Crystal record: Zn2Sn2As3P (C2)

This crystal was built from ZnSnAs2 (I-42d) by replacing 25% of the As by P in an ordered pattern.

We optimised the atoms and lattice with plane-wave r2SCAN, keeping the symmetry. For comparison we relaxed it with PBEsol and the machine-learned potential MACE-MPA-0+D3(BJ).

Computing times, on virtual CPUs of a shared Intel Xeon (Granite Rapids) server
Method | k-points | One run
r2SCAN | 6×6×6 | 4.2 min on 2 CPUs
PBEsol | 6×6×6 | 3.5 min on 1 CPU
MACE-MPA-0+D3(BJ) | n/a | under 1 s on 1 CPU
One run is the wall time to compute the 8-atom cell from scratch, at fixed geometry with those k-points, plus any analysis of its bands, orbitals and charges, which differs between methods.

The formation energy's elemental references include orthorhombic P.

Property | Method and value
Band gap (eV) | r2SCAN gives 0.53, PBEsol gives 0.10
Formation energy (eV/atom) | r2SCAN gives −0.265, PBEsol gives −0.158, MACE-MPA-0+D3(BJ) gives −0.156
Volume per atom (Å³) | r2SCAN gives 24.58, PBEsol gives 24.28, MACE-MPA-0+D3(BJ) gives 24.55
Bulk modulus (GPa) | MACE-MPA-0+D3(BJ) gives 72
Harmonic-mean electron mass (m_e) | r2SCAN gives 0.040
Harmonic-mean hole mass (m_e) | r2SCAN gives 0.11

In r2SCAN the gap is direct; the valence edge is mainly As p; the conduction edge is mainly Sn s, Zn s and As s.

The measured lattice constant a is 5.8133 Å (Ramirez et al., 2024; on samples of about this composition whose sites are disordered), while r2SCAN gives 5.810 Å for the parent's cell size. The measured lattice constant c is 11.6085 Å (Ramirez et al., 2024; on samples of about this composition whose sites are disordered), while r2SCAN gives 11.653 Å for the parent's cell size.

At 0 K, r2SCAN finds no imaginary vibration at the zone centre.

Monoclinic, C2 (No. 5), with a = 13.015 Å, b = 5.816 Å, c = 5.803 Å, β = 116.4°
Zn 4c (0.3793, 0.381, 0.140)
P 2b (0, 0.107, 1/2)
As 2a (0, 0.647, 0), 4c (0.2500, 0.123, 0.224)
Sn 4c (0.1243, 0.369, 0.378)